Relaxed structures: TiRu

The amount of Mn in TiRu was varied, by putting it in place of one Ti atom in cells of 32, 16 and 8 atoms. In each cell the atoms and the lattice relaxed.

TiRu (Pm-3m), relaxed in MS2 (VASP):
{"group": "Pm-3m", "cell": {"a": 3.057}, "sites": [["Ru", "1b", 0.5, 0.5, 0.5], ["Ti", "1a", 0, 0, 0]]}

TiRu (Pm-3m), relaxed in HSE03 (our DFT code):
{"group": "Pm-3m", "cell": {"a": 3.057}, "sites": [["Ru", "1b", 0.5, 0.5, 0.5], ["Ti", "1a", 0, 0, 0]]}

Mn substituting for Ti in TiRu (Pm-3m), 6.25% Mn, spin-polarized, relaxed in r2SCAN (our DFT code):
{"group": "Fm-3m", "cell": {"a": 12.26}, "sites": [["Mn", "4a", 0, 0, 0], ["Ru", "32f", 0.1245, 0.1245, 0.3755], ["Ru", "32f", 0.1267, 0.1267, 0.1267], ["Ti", "4b", 0, 0, 0.5], ["Ti", "8c", 0.25, 0.25, 0.25], ["Ti", "24d", 0, 0.25, 0.25], ["Ti", "24e", 0, 0, 0.2465]]}

Mn substituting for Ti in TiRu (Pm-3m), 6.25% Mn, spin-polarized, relaxed in PBEsol (our DFT code):
{"group": "Fm-3m", "cell": {"a": 12.169}, "sites": [["Mn", "4a", 0, 0, 0], ["Ru", "32f", 0.1246, 0.1246, 0.3754], ["Ru", "32f", 0.126, 0.126, 0.126], ["Ti", "4b", 0, 0, 0.5], ["Ti", "8c", 0.25, 0.25, 0.25], ["Ti", "24d", 0, 0.25, 0.25], ["Ti", "24e", 0, 0, 0.2464]]}

Mn substituting for Ti in TiRu (Pm-3m), 12.5% Mn, spin-polarized, relaxed in r2SCAN (our DFT code):
{"group": "Pm-3m", "cell": {"a": 6.122}, "sites": [["Mn", "1a", 0, 0, 0], ["Ru", "8g", 0.2516, 0.2516, 0.2516], ["Ti", "1b", 0.5, 0.5, 0.5], ["Ti", "3c", 0, 0.5, 0.5], ["Ti", "3d", 0, 0, 0.5]]}

Mn substituting for Ti in TiRu (Pm-3m), 12.5% Mn, spin-polarized, relaxed in PBEsol (our DFT code):
{"group": "Pm-3m", "cell": {"a": 6.072}, "sites": [["Mn", "1a", 0, 0, 0], ["Ru", "8g", 0.2505, 0.2505, 0.2505], ["Ti", "1b", 0.5, 0.5, 0.5], ["Ti", "3c", 0, 0.5, 0.5], ["Ti", "3d", 0, 0, 0.5]]}

Mn substituting for Ti in TiRu (Pm-3m), 25% Mn, spin-polarized, relaxed in r2SCAN (our DFT code):
{"group": "Im-3m", "cell": {"a": 6.096}, "sites": [["Mn", "2a", 0, 0, 0], ["Ru", "8c", 0.25, 0.25, 0.25], ["Ti", "6b", 0, 0, 0.5]]}

Mn substituting for Ti in TiRu (Pm-3m), 25% Mn, spin-polarized, relaxed in PBEsol (our DFT code):
{"group": "Im-3m", "cell": {"a": 6.042}, "sites": [["Mn", "2a", 0, 0, 0], ["Ru", "8c", 0.25, 0.25, 0.25], ["Ti", "6b", 0, 0, 0.5]]}

Mn substituting for Ti in TiRu (Pm-3m), 25% Mn, spin-polarized, relaxed in MS2 (VASP):
{"group": "Im-3m", "cell": {"a": 6.067}, "sites": [["Mn", "2a", 0, 0, 0], ["Ru", "8c", 0.25, 0.25, 0.25], ["Ti", "6b", 0, 0, 0.5]]}

Mn substituting for Ti in TiRu (Pm-3m), 25% Mn, spin-polarized, relaxed in HSE06 (our DFT code):
{"group": "Im-3m", "cell": {"a": 6.088}, "sites": [["Mn", "2a", 0, 0, 0], ["Ru", "8c", 0.25, 0.25, 0.25], ["Ti", "6b", 0, 0, 0.5]]}

Mn substituting for Ti in TiRu (Pm-3m), 25% Mn, spin-polarized, relaxed in HSE03 (our DFT code):
{"group": "Im-3m", "cell": {"a": 6.091}, "sites": [["Mn", "2a", 0, 0, 0], ["Ru", "8c", 0.25, 0.25, 0.25], ["Ti", "6b", 0, 0, 0.5]]}
